Tetragonal InTaNi2 from first principles

This crystal was derived from MgTaNi2 (P4/mmm) by replacing Mg by Al, then replacing Al by In.

Our DFT code relaxed the cell in r2SCAN, with our DFT code's soft PAW datasets, plane waves to 500 eV, Gaussian smearing of 0.1 eV. That geometry also served for RPA@r2SCAN (VASP). A copy was also relaxed with the hybrid HSE06 (our DFT code) and PBEsol (our DFT code).

Computing times, on virtual CPUs of a shared AMD EPYC server
Method | k-points | One run
r2SCAN (our DFT code) | 15×15×6 | 45 s on 1 CPU
r2SCAN (VASP) | 15×15×6 | not given
PBEsol (our DFT code) | 15×15×6 | 36 s on 1 CPU
mBEEF (VASP) | 15×15×6 | not given
r2SCAN+rVV10 (our DFT code) | 15×15×6 | 80 s on 1 CPU
HSE06 (our DFT code) | 12×12×5 | 41 s on 4 CPUs
RPA@r2SCAN (VASP) | n/a | not given
PBEsol+DMFT (w2dynamics) | 20×20×10 | not given
One run is the wall time to compute the 4-atom cell from scratch, at fixed geometry with those k-points, plus any analysis of its bands, orbitals and charges, which differs between methods. The RPA's time for a cell covers about twenty starts of its program, on the primitive cell and several k-meshes, which count as one run. DMFT's k-points and times are for primitive cells, which can have fewer atoms, and one run covers its bands and all the iterations of its loop.

The properties listed below are for a state with no moment on Ni. The RPA's numerical error is about 5 meV per atom in a crystal with a clear gap and 15 in one without, or at times three times that, so it doesn't resolve smaller differences. Its formation energies count from magnetic elements whose own energies can be 0.1 to 0.2 eV per atom off. HSE06 tends to make a metal's bands too wide and its moments too large, so a GGA is often nearer to measurement. The density of states is a broadened average over interpolated bands, and can be 20% or more from the value at the Fermi level itself.

The crystal is tetragonal (P4/mmm). Its primitive cell in extended XYZ format, in Å:
4
Lattice="3.134 0 0 0 3.134 0 0 0 6.1004" pbc="T T T"
In 0 0 0
Ni 1.567 1.567 1.735
Ni 1.567 1.567 4.365
Ta 0 0 3.05

Property | r2SCAN | HSE06 | PBEsol | RPA@r2SCAN
Formation energy (eV/atom) | −0.183 | −0.204 | −0.194 | −0.178
Volume per atom (Å³) | 14.98 | 14.96 | 14.77 | n/a
Bulk modulus (GPa) | 156 | 159 | 158 | n/a
Density of states at E_F (states/eV per atom) | 0.51 | 0.31 | 0.63 | n/a
Shear modulus (GPa) | 54 | 61 | 50 | n/a
Debye temperature from elasticity (K) | 294 | 314 | 285 | n/a
Highest phonon at Γ (cm⁻¹) | n/a | 221 | 212 | n/a

It has no band gap in r2SCAN, and the states at the Fermi level are mainly Ta d and Ni d. It has none in HSE06 either. Dynamical mean-field theory (PBEsol+DMFT in w2dynamics; U = 8.5 eV and J = 0.93 eV on Ni d) describes the paramagnet at 600 K. Such results depend on U and J. The paramagnet is a Fermi liquid. It has a mass enhancement of 1.2 and no large unscreened d moment.

At 0 K, PBEsol finds no imaginary vibration at the zone centre.